Relaxed structures: NiAl7

Biaxial strain was applied to NiAl7 in the (001) plane. Positive strain is tensile. Indices refer to the conventional cell of the ordered crystal (C2/m). On the cubic axes of the simpler crystal in which Al and Ni aren't told apart, (001) is of the type {533}. The atoms and the rest of the lattice relaxed, so that the only stress is the imposed one.

NiAl7 (C2/m), relaxed in r2SCAN:
{"group": "C2/m", "cell": {"a": 17.902, "b": 2.809, "c": 4.754, "beta": 94.4}, "sites": [["Al", "2c", 0, 0, 0.5], ["Al", "4i", 0.1156, 0, 0.8843], ["Al", "4i", 0.1233, 0.5, 0.3747], ["Al", "4i", 0.2491, 0.5, 0.7528], ["Ni", "2b", 0, 0.5, 0]]}

NiAl7 (C2/m), -0.75% biaxial strain in the (001) plane, relaxed in PBEsol:
{"group": "C2/m", "cell": {"a": 17.781, "b": 2.8, "c": 4.797, "beta": 94.11}, "sites": [["Al", "2c", 0, 0, 0.5], ["Al", "4i", 0.1148, 0, 0.8849], ["Al", "4i", 0.1235, 0.5, 0.3739], ["Al", "4i", 0.2487, 0.5, 0.7533], ["Ni", "2b", 0, 0.5, 0]]}

NiAl7 (C2/m), -0.75% biaxial strain in the (001) plane, relaxed in r2SCAN:
{"group": "C2/m", "cell": {"a": 17.766, "b": 2.788, "c": 4.781, "beta": 94.22}, "sites": [["Al", "2c", 0, 0, 0.5], ["Al", "4i", 0.1157, 0, 0.8836], ["Al", "4i", 0.1235, 0.5, 0.3736], ["Al", "4i", 0.2489, 0.5, 0.7528], ["Ni", "2b", 0, 0.5, 0]]}

NiAl7 (C2/m), -1.5% biaxial strain in the (001) plane, relaxed in PBEsol:
{"group": "C2/m", "cell": {"a": 17.646, "b": 2.778, "c": 4.822, "beta": 93.94}, "sites": [["Al", "2c", 0, 0, 0.5], ["Al", "4i", 0.1149, 0, 0.8842], ["Al", "4i", 0.1235, 0.5, 0.3726], ["Al", "4i", 0.2484, 0.5, 0.7532], ["Ni", "2b", 0, 0.5, 0]]}

NiAl7 (C2/m), -1.5% biaxial strain in the (001) plane, relaxed in r2SCAN:
{"group": "C2/m", "cell": {"a": 17.632, "b": 2.767, "c": 4.805, "beta": 94.06}, "sites": [["Al", "2c", 0, 0, 0.5], ["Al", "4i", 0.1157, 0, 0.883], ["Al", "4i", 0.1235, 0.5, 0.3726], ["Al", "4i", 0.2487, 0.5, 0.7528], ["Ni", "2b", 0, 0.5, 0]]}

NiAl7 (C2/m), -2.25% biaxial strain in the (001) plane, relaxed in PBEsol:
{"group": "C2/m", "cell": {"a": 17.512, "b": 2.757, "c": 4.853, "beta": 93.93}, "sites": [["Al", "2c", 0, 0, 0.5], ["Al", "4i", 0.115, 0, 0.8841], ["Al", "4i", 0.1236, 0.5, 0.3718], ["Al", "4i", 0.2482, 0.5, 0.7532], ["Ni", "2b", 0, 0.5, 0]]}

NiAl7 (C2/m), -2.25% biaxial strain in the (001) plane, relaxed in r2SCAN:
{"group": "C2/m", "cell": {"a": 17.497, "b": 2.746, "c": 4.833, "beta": 94.01}, "sites": [["Al", "2c", 0, 0, 0.5], ["Al", "4i", 0.1158, 0, 0.8827], ["Al", "4i", 0.1236, 0.5, 0.3717], ["Al", "4i", 0.2485, 0.5, 0.7529], ["Ni", "2b", 0, 0.5, 0]]}

NiAl7 (C2/m), -2.25% biaxial strain in the (001) plane, other dimensions held, relaxed in PBEsol:
{"group": "C2/m", "cell": {"a": 17.512, "b": 2.757, "c": 4.768, "beta": 94.28}, "sites": [["Al", "2c", 0, 0, 0.5], ["Al", "4i", 0.1155, 0, 0.8838], ["Al", "4i", 0.1234, 0.5, 0.3728], ["Al", "4i", 0.2486, 0.5, 0.7529], ["Ni", "2b", 0, 0.5, 0]]}

NiAl7 (C2/m), -2.25% biaxial strain in the (001) plane, other dimensions held, relaxed in r2SCAN:
{"group": "C2/m", "cell": {"a": 17.497, "b": 2.746, "c": 4.753, "beta": 94.27}, "sites": [["Al", "2c", 0, 0, 0.5], ["Al", "4i", 0.1162, 0, 0.8825], ["Al", "4i", 0.1235, 0.5, 0.3726], ["Al", "4i", 0.2488, 0.5, 0.7526], ["Ni", "2b", 0, 0.5, 0]]}
